Relaxed structures: HfSi

Films of HfSi with (001) faces were cut to different thicknesses. Each has the bulk's composition, and bare surfaces. The in-plane lattice was held at the bulk's, and all atoms relaxed.

The (001) surface of HfSi (Pnma), 7.8 Å film, relaxed in PBEsol (GPAW):
12
Lattice="6.8399 0 0 0 3.7661 0 0 0 19.6596" pbc="T T F"
Si 3.234 2.825 6.438
Hf 1.193 0.942 6.688
Hf 5.712 2.825 7.836
Si 3.708 0.942 7.869
Si 0.299 0.942 9.129
Hf 2.225 2.825 9.202
Hf 4.615 0.942 10.457
Si 6.541 2.825 10.53
Hf 1.128 0.942 11.823
Si 3.132 2.825 11.79
Hf 5.647 2.825 12.971
Si 3.606 0.942 13.222

The (001) surface of HfSi (Pnma), 10.4 Å film, relaxed in PBEsol (GPAW):
16
Lattice="6.8399 0 0 0 3.7661 0 0 0 22.26" pbc="T T F"
Si 3.223 2.825 6.402
Hf 1.161 0.942 6.678
Si 3.682 0.942 7.839
Hf 5.69 2.825 7.865
Si 0.287 0.942 9.134
Hf 2.201 2.825 9.166
Hf 4.581 0.942 10.425
Si 6.534 2.825 10.562
Si 3.114 2.825 11.698
Hf 1.161 0.942 11.835
Si 3.707 0.942 13.126
Hf 5.621 2.825 13.094
Si 0.262 0.942 14.421
Hf 2.27 2.825 14.395
Hf 4.581 0.942 15.582
Si 6.643 2.825 15.858

The (001) surface of HfSi (Pnma), 13.0 Å film, relaxed in PBEsol (GPAW):
20
Lattice="6.8399 0 0 0 3.7661 0 0 0 24.8605" pbc="T T F"
Si 3.239 2.825 6.402
Hf 1.182 0.942 6.668
Si 3.704 0.942 7.836
Hf 5.703 2.825 7.857
Si 0.304 0.942 9.117
Hf 2.221 2.825 9.156
Hf 4.594 0.942 10.442
Si 6.552 2.825 10.545
Si 3.124 2.825 11.702
Hf 1.197 0.942 11.797
Hf 5.643 2.825 13.064
Si 3.716 0.942 13.159
Si 0.288 0.942 14.316
Hf 2.246 2.825 14.419
Hf 4.619 0.942 15.705
Si 6.536 2.825 15.744
Hf 1.137 0.942 17.003
Si 3.136 2.825 17.024
Hf 5.658 2.825 18.192
Si 3.601 0.942 18.459

The (001) surface of HfSi (Pnma), 15.6 Å film, relaxed in PBEsol (GPAW):
24
Lattice="6.8399 0 0 0 3.7661 0 0 0 27.461" pbc="T T F"
Si 3.226 2.825 6.4
Hf 1.17 0.942 6.664
Si 3.691 0.942 7.835
Hf 5.688 2.825 7.859
Si 0.291 0.942 9.115
Hf 2.205 2.825 9.153
Hf 4.591 0.942 10.436
Si 6.541 2.825 10.546
Si 3.115 2.825 11.687
Hf 1.186 0.942 11.788
Si 3.703 0.942 13.142
Hf 5.634 2.825 13.08
Si 0.283 0.942 14.319
Hf 2.214 2.825 14.381
Hf 4.606 0.942 15.673
Si 6.535 2.825 15.774
Si 3.121 2.825 16.915
Hf 1.171 0.942 17.025
Si 3.711 0.942 18.346
Hf 5.625 2.825 18.308
Si 0.271 0.942 19.626
Hf 2.268 2.825 19.602
Hf 4.59 0.942 20.797
Si 6.646 2.825 21.061
